Relaxed structures: Ga2AlAsSb2

In Ga2AlAsSb2, a fraction x of the Ga atoms was replaced by In. Every composition used one cell of 12 atoms with 4 of these sites, and the atoms and the lattice relaxed.

Ga2AlAsSb2 (Cm), relaxed in MS2 (GPAW):
{"group": "Cm", "cell": {"a": 15.707, "b": 4.225, "c": 10.065, "beta": 105.85}, "sites": [["Al", "2a", 0.1044, 0, 0.2332], ["Al", "2a", 0.2216, 0.5, 0.9478], ["As", "2a", 0.4316, 0.5, 0.7321], ["As", "2a", 0.4848, 0.5, 0.3507], ["Ga", "2a", 0.0476, 0, 0.6044], ["Ga", "2a", 0.284, 0.5, 0.5637], ["Ga", "2a", 0.3966, 0, 0.281], ["Ga", "2a", 0.4447, 0, 0.8721], ["Sb", "2a", 0.0932, 0.5, 0.0718], ["Sb", "2a", 0.1497, 0.5, 0.6769], ["Sb", "2a", 0.2676, 0, 0.4049], ["Sb", "2a", 0.3244, 0, 0.0113]]}

InGaAlAsSb2 (Cm), relaxed in MS2 (GPAW):
{"group": "Cm", "cell": {"a": 15.984, "b": 4.323, "c": 10.3, "beta": 105.8}, "sites": [["Al", "2a", 0.1079, 0, 0.2351], ["Al", "2a", 0.2179, 0.5, 0.9463], ["As", "2a", 0.4315, 0.5, 0.7165], ["As", "2a", 0.4928, 0.5, 0.3536], ["Ga", "2a", 0.0513, 0, 0.6017], ["Ga", "2a", 0.2812, 0.5, 0.5656], ["In", "2a", 0.3959, 0, 0.2829], ["In", "2a", 0.4452, 0, 0.8685], ["Sb", "2a", 0.098, 0.5, 0.081], ["Sb", "2a", 0.1491, 0.5, 0.6798], ["Sb", "2a", 0.2635, 0, 0.414], ["Sb", "2a", 0.3159, 0, 0.0048]]}

In2AlAsSb2 (Cm), relaxed in PBE (VASP):
{"group": "Cm", "cell": {"a": 16.626, "b": 4.481, "c": 10.687, "beta": 105.66}, "sites": [["Al", "2a", 0.1076, 0, 0.2295], ["Al", "2a", 0.2186, 0.5, 0.9532], ["As", "2a", 0.432, 0.5, 0.7313], ["As", "2a", 0.4923, 0.5, 0.3418], ["In", "2a", 0.0504, 0, 0.603], ["In", "2a", 0.2812, 0.5, 0.5637], ["In", "2a", 0.3974, 0, 0.2752], ["In", "2a", 0.4444, 0, 0.8761], ["Sb", "2a", 0.0978, 0.5, 0.0808], ["Sb", "2a", 0.1529, 0.5, 0.6939], ["Sb", "2a", 0.2625, 0, 0.397], ["Sb", "2a", 0.3132, 0, 0.0044]]}
